Relaxed structures: WMoIrPt

In WMoIrPt, every Pt atom was replaced by Co, Ni or Cu. Each began in the structure of WMoIrPt, and the atoms and the lattice relaxed within its symmetry.

WMoIrPt (Pmmm), relaxed in r2SCAN+rVV10 (our DFT code):
{"group": "Pmmm", "cell": {"a": 3.844, "b": 3.859, "c": 4.01}, "sites": [["Ir", "1d", 0.5, 0, 0.5], ["Mo", "1f", 0.5, 0.5, 0], ["Pt", "1g", 0, 0.5, 0.5], ["W", "1a", 0, 0, 0]]}

WMoIrPt (Pmmm), relaxed in HSE12 (our DFT code):
{"group": "Pmmm", "cell": {"a": 3.831, "b": 3.841, "c": 4.006}, "sites": [["Ir", "1d", 0.5, 0, 0.5], ["Mo", "1f", 0.5, 0.5, 0], ["Pt", "1g", 0, 0.5, 0.5], ["W", "1a", 0, 0, 0]]}

WMoIrPt (Pmmm), relaxed in HSE06 (our DFT code):
{"group": "Pmmm", "cell": {"a": 3.837, "b": 3.848, "c": 4.008}, "sites": [["Ir", "1d", 0.5, 0, 0.5], ["Mo", "1f", 0.5, 0.5, 0], ["Pt", "1g", 0, 0.5, 0.5], ["W", "1a", 0, 0, 0]]}

WMoIrCo (Pmmm), relaxed in PBEsol (our DFT code):
{"group": "Pmmm", "cell": {"a": 3.784, "b": 3.786, "c": 3.819}, "sites": [["Co", "1g", 0, 0.5, 0.5], ["Ir", "1d", 0.5, 0, 0.5], ["Mo", "1f", 0.5, 0.5, 0], ["W", "1a", 0, 0, 0]]}

WMoIrCo (Pmmm), relaxed in LDA (VASP):
{"group": "Pmmm", "cell": {"a": 3.764, "b": 3.765, "c": 3.8}, "sites": [["Co", "1g", 0, 0.5, 0.5], ["Ir", "1d", 0.5, 0, 0.5], ["Mo", "1f", 0.5, 0.5, 0], ["W", "1a", 0, 0, 0]]}

WMoIrCo (Pmmm), relaxed in r2SCAN+rVV10 (our DFT code):
{"group": "Pmmm", "cell": {"a": 3.788, "b": 3.794, "c": 3.827}, "sites": [["Co", "1g", 0, 0.5, 0.5], ["Ir", "1d", 0.5, 0, 0.5], ["Mo", "1f", 0.5, 0.5, 0], ["W", "1a", 0, 0, 0]]}

WMoIrCo (Pmmm), relaxed in HSE06 (our DFT code):
{"group": "Pmmm", "cell": {"a": 3.776, "b": 3.779, "c": 3.834}, "sites": [["Co", "1g", 0, 0.5, 0.5], ["Ir", "1d", 0.5, 0, 0.5], ["Mo", "1f", 0.5, 0.5, 0], ["W", "1a", 0, 0, 0]]}

WMoIrNi (Pmmm), relaxed in PBEsol (our DFT code):
{"group": "Pmmm", "cell": {"a": 3.754, "b": 3.775, "c": 3.889}, "sites": [["Ir", "1d", 0.5, 0, 0.5], ["Mo", "1f", 0.5, 0.5, 0], ["Ni", "1g", 0, 0.5, 0.5], ["W", "1a", 0, 0, 0]]}

WMoIrNi (Pmmm), relaxed in LDA (VASP):
{"group": "Pmmm", "cell": {"a": 3.735, "b": 3.753, "c": 3.87}, "sites": [["Ir", "1d", 0.5, 0, 0.5], ["Mo", "1f", 0.5, 0.5, 0], ["Ni", "1g", 0, 0.5, 0.5], ["W", "1a", 0, 0, 0]]}

WMoIrNi (Pmmm), relaxed in r2SCAN+rVV10 (our DFT code):
{"group": "Pmmm", "cell": {"a": 3.753, "b": 3.78, "c": 3.905}, "sites": [["Ir", "1d", 0.5, 0, 0.5], ["Mo", "1f", 0.5, 0.5, 0], ["Ni", "1g", 0, 0.5, 0.5], ["W", "1a", 0, 0, 0]]}

WMoIrNi (Pmmm), relaxed in HSE06 (our DFT code):
{"group": "Pmmm", "cell": {"a": 3.734, "b": 3.777, "c": 3.915}, "sites": [["Ir", "1d", 0.5, 0, 0.5], ["Mo", "1f", 0.5, 0.5, 0], ["Ni", "1g", 0, 0.5, 0.5], ["W", "1a", 0, 0, 0]]}

WMoIrCu (Pmmm), relaxed in PBEsol (our DFT code):
{"group": "Pmmm", "cell": {"a": 3.731, "b": 3.828, "c": 3.941}, "sites": [["Cu", "1g", 0, 0.5, 0.5], ["Ir", "1d", 0.5, 0, 0.5], ["Mo", "1f", 0.5, 0.5, 0], ["W", "1a", 0, 0, 0]]}

WMoIrCu (Pmmm), relaxed in LDA (VASP):
{"group": "Pmmm", "cell": {"a": 3.714, "b": 3.804, "c": 3.923}, "sites": [["Cu", "1g", 0, 0.5, 0.5], ["Ir", "1d", 0.5, 0, 0.5], ["Mo", "1f", 0.5, 0.5, 0], ["W", "1a", 0, 0, 0]]}

WMoIrCu (Pmmm), relaxed in r2SCAN+rVV10 (our DFT code):
{"group": "Pmmm", "cell": {"a": 3.724, "b": 3.84, "c": 3.959}, "sites": [["Cu", "1g", 0, 0.5, 0.5], ["Ir", "1d", 0.5, 0, 0.5], ["Mo", "1f", 0.5, 0.5, 0], ["W", "1a", 0, 0, 0]]}

WMoIrCu (Pmmm), relaxed in HSE12 (our DFT code):
{"group": "Pmmm", "cell": {"a": 3.69, "b": 3.863, "c": 3.965}, "sites": [["Cu", "1g", 0, 0.5, 0.5], ["Ir", "1d", 0.5, 0, 0.5], ["Mo", "1f", 0.5, 0.5, 0], ["W", "1a", 0, 0, 0]]}

WMoIrCu (Pmmm), relaxed in HSE06 (our DFT code):
{"group": "Pmmm", "cell": {"a": 3.703, "b": 3.863, "c": 3.964}, "sites": [["Cu", "1g", 0, 0.5, 0.5], ["Ir", "1d", 0.5, 0, 0.5], ["Mo", "1f", 0.5, 0.5, 0], ["W", "1a", 0, 0, 0]]}

WMoIrCo (Pmmm), held on the lattice of WMoIrPt, spin-polarized, relaxed in r2SCAN (our DFT code):
{"group": "Pmmm", "cell": {"a": 3.854, "b": 3.868, "c": 4.02}, "sites": [["Co", "1g", 0, 0.5, 0.5], ["Ir", "1d", 0.5, 0, 0.5], ["Mo", "1f", 0.5, 0.5, 0], ["W", "1a", 0, 0, 0]]}

WMoIrCo (Pmmm), held on the lattice of WMoIrPt, spin-polarized, relaxed in PBEsol (our DFT code):
{"group": "Pmmm", "cell": {"a": 3.838, "b": 3.853, "c": 3.997}, "sites": [["Co", "1g", 0, 0.5, 0.5], ["Ir", "1d", 0.5, 0, 0.5], ["Mo", "1f", 0.5, 0.5, 0], ["W", "1a", 0, 0, 0]]}

WMoIrCo (Pmmm), held on the lattice of WMoIrPt, spin-polarized, relaxed in LDA (VASP):
{"group": "Pmmm", "cell": {"a": 3.823, "b": 3.837, "c": 3.98}, "sites": [["Co", "1g", 0, 0.5, 0.5], ["Ir", "1d", 0.5, 0, 0.5], ["Mo", "1f", 0.5, 0.5, 0], ["W", "1a", 0, 0, 0]]}

WMoIrCo (Pmmm), held on the lattice of WMoIrPt, spin-polarized, relaxed in r2SCAN+rVV10 (our DFT code):
{"group": "Pmmm", "cell": {"a": 3.844, "b": 3.858, "c": 4.011}, "sites": [["Co", "1g", 0, 0.5, 0.5], ["Ir", "1d", 0.5, 0, 0.5], ["Mo", "1f", 0.5, 0.5, 0], ["W", "1a", 0, 0, 0]]}

WMoIrCo (Pmmm), held on the lattice of WMoIrPt, spin-polarized, relaxed in HSE06 (our DFT code):
{"group": "Pmmm", "cell": {"a": 3.837, "b": 3.847, "c": 4.01}, "sites": [["Co", "1g", 0, 0.5, 0.5], ["Ir", "1d", 0.5, 0, 0.5], ["Mo", "1f", 0.5, 0.5, 0], ["W", "1a", 0, 0, 0]]}
